Computed properties of HfSnH4 (R-3m)

This crystal was modelled from HfZrH4 (R-3m; itself made from ZrH2 by substitution) by replacing Zr by Sn.

How was it computed?
We optimised the atoms and lattice with plane-wave r2SCAN in our DFT code, keeping the symmetry. For comparison we relaxed it with PBEsol (our DFT code) and the machine-learned potential PET-MAD-S 1.6.

Computing times, on virtual CPUs of a shared Intel Xeon (Granite Rapids) server
Method | k-points | One run
r2SCAN (our DFT code) | 14×14×14 | 2.1 min on 2 CPUs
r2SCAN (VASP) | 14×14×14 | not given
PBEsol (our DFT code) | 14×14×14 | 98 s on 1 CPU
r2SCAN+SOC (our DFT code) | 14×14×14 | 7.8 min on 2 CPUs
PET-MAD-S 1.6 | n/a | under 1 s on 1 CPU
One run is the wall time to compute the 6-atom cell from scratch, at fixed geometry with those k-points, plus any analysis of its bands, orbitals and charges, which differs between methods.

An atom moved by 1.5 Å as the cell relaxed, so its bonds may not be those that it was built with. A machine-learned potential finds that this structure, once disturbed, distorts and gains at least 127 meV per atom. The density of states is a broadened average over interpolated bands, and can be 20% or more from the value at the Fermi level itself.

Where are the atoms?
The crystal is trigonal (R-3m). Its primitive cell in extended XYZ format, in Å:
6
Lattice="-3.3132 0 0 1.6566 -2.8693 0 1.6566 0.9564 7.3337" pbc="T T T"
H 0 0 1.947
H 0 0 6.766
H 0 -1.913 0.568
H 0 -1.913 5.386
Sn 1.657 -0.956 3.667
Hf 0 0 0

What is known of its stability?
At 0 K, PET-MAD-S 1.6 finds it unstable against strain. In r2SCAN it is unstable against its elements.

What does the calculation predict?
Property | Method and value
Formation energy (eV/atom) | r2SCAN gives 0.057, PBEsol gives −0.020, PET-MAD-S 1.6 gives 0.061
Volume per atom (Å³) | r2SCAN gives 11.62, PBEsol gives 10.89, PET-MAD-S 1.6 gives 11.03
Density of states within 0.4 eV of E_F (states/eV per atom) | r2SCAN gives 0.23, PBEsol gives 0.27

It has no band gap in r2SCAN, and the states at the Fermi level are mainly Hf d and Sn p.